Relaxed structures: Ta2W3N5

In Ta2W3N5, every W atom was replaced by Ti, V or Mo. Each began in the structure of Ta2W3N5, and the atoms and the lattice relaxed within its symmetry.

Ta2W3N5 (P-6m2), relaxed in r2SCAN (our DFT code):
{"group": "P-6m2", "cell": {"a": 2.893, "c": 14.363}, "sites": [["N", "1f", "2/3", "1/3", 0.5], ["N", "2i", "2/3", "1/3", 0.0983], ["N", "2i", "2/3", "1/3", 0.3012], ["Ta", "2g", 0, 0, 0.2004], ["W", "1a", 0, 0, 0], ["W", "2g", 0, 0, 0.4009]]}

Ta2W3N5 (P-6m2), relaxed in PBEsol (our DFT code):
{"group": "P-6m2", "cell": {"a": 2.881, "c": 14.296}, "sites": [["N", "1f", "2/3", "1/3", 0.5], ["N", "2i", "2/3", "1/3", 0.0982], ["N", "2i", "2/3", "1/3", 0.3013], ["Ta", "2g", 0, 0, 0.2004], ["W", "1a", 0, 0, 0], ["W", "2g", 0, 0, 0.401]]}

Ta2W3N5 (P-6m2), relaxed in optPBE-vdW (VASP):
{"group": "P-6m2", "cell": {"a": 2.918, "c": 14.513}, "sites": [["N", "1f", "2/3", "1/3", 0.5], ["N", "2i", "2/3", "1/3", 0.0985], ["N", "2i", "2/3", "1/3", 0.3009], ["Ta", "2g", 0, 0, 0.2003], ["W", "1a", 0, 0, 0], ["W", "2g", 0, 0, 0.4008]]}

Ta2W3N5 (P-6m2), relaxed in AM05 (VASP):
{"group": "P-6m2", "cell": {"a": 2.875, "c": 14.269}, "sites": [["N", "1f", "2/3", "1/3", 0.5], ["N", "2i", "2/3", "1/3", 0.0982], ["N", "2i", "2/3", "1/3", 0.3015], ["Ta", "2g", 0, 0, 0.2005], ["W", "1a", 0, 0, 0], ["W", "2g", 0, 0, 0.4011]]}

Ta2W3N5 (P-6m2), relaxed in r2SCAN+D3(BJ)-ATM (our DFT code):
{"group": "P-6m2", "cell": {"a": 2.888, "c": 14.344}, "sites": [["N", "1f", "2/3", "1/3", 0.5], ["N", "2i", "2/3", "1/3", 0.0984], ["N", "2i", "2/3", "1/3", 0.3012], ["Ta", "2g", 0, 0, 0.2004], ["W", "1a", 0, 0, 0], ["W", "2g", 0, 0, 0.401]]}

Ta2W3N5 (P-6m2), relaxed in HSE06 (our DFT code):
{"group": "P-6m2", "cell": {"a": 2.886, "c": 14.265}, "sites": [["N", "1f", "2/3", "1/3", 0.5], ["N", "2i", "2/3", "1/3", 0.0984], ["N", "2i", "2/3", "1/3", 0.3018], ["Ta", "2g", 0, 0, 0.2007], ["W", "1a", 0, 0, 0], ["W", "2g", 0, 0, 0.4018]]}

Ta2Ti3N5 (P-6m2), spin-polarized, relaxed in r2SCAN (our DFT code):
{"group": "P-6m2", "cell": {"a": 2.916, "c": 13.873}, "sites": [["N", "1f", "2/3", "1/3", 0.5], ["N", "2i", "2/3", "1/3", 0.0993], ["N", "2i", "2/3", "1/3", 0.3023], ["Ta", "2g", 0, 0, 0.2013], ["Ti", "1a", 0, 0, 0], ["Ti", "2g", 0, 0, 0.4028]]}

Ta2Ti3N5 (P-6m2), spin-polarized, relaxed in PBEsol (our DFT code):
{"group": "P-6m2", "cell": {"a": 2.899, "c": 13.745}, "sites": [["N", "1f", "2/3", "1/3", 0.5], ["N", "2i", "2/3", "1/3", 0.0993], ["N", "2i", "2/3", "1/3", 0.3032], ["Ta", "2g", 0, 0, 0.2014], ["Ti", "1a", 0, 0, 0], ["Ti", "2g", 0, 0, 0.4038]]}

Ta2Ti3N5 (P-6m2), spin-polarized, relaxed in r2SCAN+D3(BJ)-ATM (our DFT code):
{"group": "P-6m2", "cell": {"a": 2.909, "c": 13.847}, "sites": [["N", "1f", "2/3", "1/3", 0.5], ["N", "2i", "2/3", "1/3", 0.0992], ["N", "2i", "2/3", "1/3", 0.3024], ["Ta", "2g", 0, 0, 0.2013], ["Ti", "1a", 0, 0, 0], ["Ti", "2g", 0, 0, 0.4028]]}

Ta2Ti3N5 (P-6m2), spin-polarized, relaxed in HSE06 (our DFT code):
{"group": "P-6m2", "cell": {"a": 2.903, "c": 13.819}, "sites": [["N", "1f", "2/3", "1/3", 0.5], ["N", "2i", "2/3", "1/3", 0.0988], ["N", "2i", "2/3", "1/3", 0.3031], ["Ta", "2g", 0, 0, 0.2013], ["Ti", "1a", 0, 0, 0], ["Ti", "2g", 0, 0, 0.4026]]}

Ta2V3N5 (P-6m2), relaxed in r2SCAN+D3(BJ)-ATM (our DFT code):
{"group": "P-6m2", "cell": {"a": 2.825, "c": 13.646}, "sites": [["N", "1f", "2/3", "1/3", 0.5], ["N", "2i", "2/3", "1/3", 0.0952], ["N", "2i", "2/3", "1/3", 0.3091], ["Ta", "2g", 0, 0, 0.2023], ["V", "1a", 0, 0, 0], ["V", "2g", 0, 0, 0.4048]]}

Ta2V3N5 (P-6m2), relaxed in HSE06 (our DFT code):
{"group": "P-6m2", "cell": {"a": 2.814, "c": 13.59}, "sites": [["N", "1f", "2/3", "1/3", 0.5], ["N", "2i", "2/3", "1/3", 0.0947], ["N", "2i", "2/3", "1/3", 0.3097], ["Ta", "2g", 0, 0, 0.2024], ["V", "1a", 0, 0, 0], ["V", "2g", 0, 0, 0.4049]]}

Ta2Mo3N5 (P-6m2), relaxed in PBEsol (our DFT code):
{"group": "P-6m2", "cell": {"a": 2.885, "c": 14.165}, "sites": [["Mo", "1a", 0, 0, 0], ["Mo", "2g", 0, 0, 0.4019], ["N", "1f", "2/3", "1/3", 0.5], ["N", "2i", "2/3", "1/3", 0.0995], ["N", "2i", "2/3", "1/3", 0.3003], ["Ta", "2g", 0, 0, 0.2007]]}

Ta2Mo3N5 (P-6m2), relaxed in optPBE-vdW (VASP):
{"group": "P-6m2", "cell": {"a": 2.923, "c": 14.367}, "sites": [["Mo", "1a", 0, 0, 0], ["Mo", "2g", 0, 0, 0.4018], ["N", "1f", "2/3", "1/3", 0.5], ["N", "2i", "2/3", "1/3", 0.0998], ["N", "2i", "2/3", "1/3", 0.3], ["Ta", "2g", 0, 0, 0.2007]]}

Ta2Mo3N5 (P-6m2), relaxed in AM05 (VASP):
{"group": "P-6m2", "cell": {"a": 2.879, "c": 14.143}, "sites": [["Mo", "1a", 0, 0, 0], ["Mo", "2g", 0, 0, 0.402], ["N", "1f", "2/3", "1/3", 0.5], ["N", "2i", "2/3", "1/3", 0.0993], ["N", "2i", "2/3", "1/3", 0.3007], ["Ta", "2g", 0, 0, 0.2007]]}

Ta2Mo3N5 (P-6m2), relaxed in r2SCAN+D3(BJ)-ATM (our DFT code):
{"group": "P-6m2", "cell": {"a": 2.896, "c": 14.217}, "sites": [["Mo", "1a", 0, 0, 0], ["Mo", "2g", 0, 0, 0.4018], ["N", "1f", "2/3", "1/3", 0.5], ["N", "2i", "2/3", "1/3", 0.0999], ["N", "2i", "2/3", "1/3", 0.3], ["Ta", "2g", 0, 0, 0.2007]]}

Ta2Mo3N5 (P-6m2), relaxed in HSE06 (our DFT code):
{"group": "P-6m2", "cell": {"a": 2.889, "c": 14.116}, "sites": [["Mo", "1a", 0, 0, 0], ["Mo", "2g", 0, 0, 0.4025], ["N", "1f", "2/3", "1/3", 0.5], ["N", "2i", "2/3", "1/3", 0.0997], ["N", "2i", "2/3", "1/3", 0.3013], ["Ta", "2g", 0, 0, 0.201]]}

Ta2Ti3N5 (P-6m2), held on the lattice of Ta2W3N5, spin-polarized, relaxed in r2SCAN (our DFT code):
{"group": "P-6m2", "cell": {"a": 2.893, "c": 14.363}, "sites": [["N", "1f", "2/3", "1/3", 0.5], ["N", "2i", "2/3", "1/3", 0.0991], ["N", "2i", "2/3", "1/3", 0.3023], ["Ta", "2g", 0, 0, 0.2013], ["Ti", "1a", 0, 0, 0], ["Ti", "2g", 0, 0, 0.4027]]}

Ta2Ti3N5 (P-6m2), held on the lattice of Ta2W3N5, spin-polarized, relaxed in PBEsol (our DFT code):
{"group": "P-6m2", "cell": {"a": 2.881, "c": 14.296}, "sites": [["N", "1f", "2/3", "1/3", 0.5], ["N", "2i", "2/3", "1/3", 0.0995], ["N", "2i", "2/3", "1/3", 0.3026], ["Ta", "2g", 0, 0, 0.2013], ["Ti", "1a", 0, 0, 0], ["Ti", "2g", 0, 0, 0.4033]]}

Ta2Ti3N5 (P-6m2), held on the lattice of Ta2W3N5, spin-polarized, relaxed in r2SCAN+D3(BJ)-ATM (our DFT code):
{"group": "P-6m2", "cell": {"a": 2.888, "c": 14.343}, "sites": [["N", "1f", "2/3", "1/3", 0.5], ["N", "2i", "2/3", "1/3", 0.0991], ["N", "2i", "2/3", "1/3", 0.3024], ["Ta", "2g", 0, 0, 0.2013], ["Ti", "1a", 0, 0, 0], ["Ti", "2g", 0, 0, 0.4027]]}

Ta2Ti3N5 (P-6m2), held on the lattice of Ta2W3N5, spin-polarized, relaxed in HSE06 (our DFT code):
{"group": "P-6m2", "cell": {"a": 2.886, "c": 14.269}, "sites": [["N", "1f", "2/3", "1/3", 0.5], ["N", "2i", "2/3", "1/3", 0.0986], ["N", "2i", "2/3", "1/3", 0.3033], ["Ta", "2g", 0, 0, 0.2012], ["Ti", "1a", 0, 0, 0], ["Ti", "2g", 0, 0, 0.4025]]}
